Relaxed structures: Al4GeO8

Films of Al4GeO8 with (001) faces were cut to different thicknesses. Each has the bulk's composition, and bare surfaces. Indices refer to the conventional cell of the ordered crystal (C2/m). The in-plane lattice was held at the bulk's, and all atoms relaxed.

The (001) surface of Al4GeO8 (C2/m), 22.9 Å film, relaxed in PBE (VASP):
39
Lattice="2.9458 0 0 -1.4729 5.9208 0 0 0 35.2609" pbc="T T F"
O 1.473 5.337 6.601
O 0 2.706 7.184
Al 1.473 3.794 7.374
Al 0 0.855 7.576
O 1.473 0.744 8.581
O 1.473 4.331 9.188
Ge 0 5.319 10.002
O 0 0.436 10.706
O 0 4.37 11.628
Al 0 1.273 12.25
O 1.473 2.207 12.414
Al 1.473 4.062 12.751
O 1.473 5.913 13.523
O 0 3.85 14.108
Al 0 5.705 14.864
O 1.473 1.648 15.259
Al 0 2.602 15.43
O 1.473 5.34 15.952
O 0 3.393 17.026
Ge 1.473 4.522 17.63
O 0 5.651 18.235
O 1.473 3.704 19.309
Al 1.473 0.522 19.83
O 0 1.476 20.002
Al 0 3.34 20.397
O 0 5.194 21.153
O 1.473 3.132 21.738
Al 1.473 4.982 22.51
O 0 0.917 22.847
Al 1.473 1.85 23.011
O 0 4.675 23.633
O 1.473 2.688 24.555
Ge 0 3.726 25.259
O 1.473 4.714 26.073
O 0 2.379 26.68
Al 1.473 2.269 27.685
Al 1.473 5.251 27.887
O 1.473 0.418 28.077
O 1.473 3.708 28.66
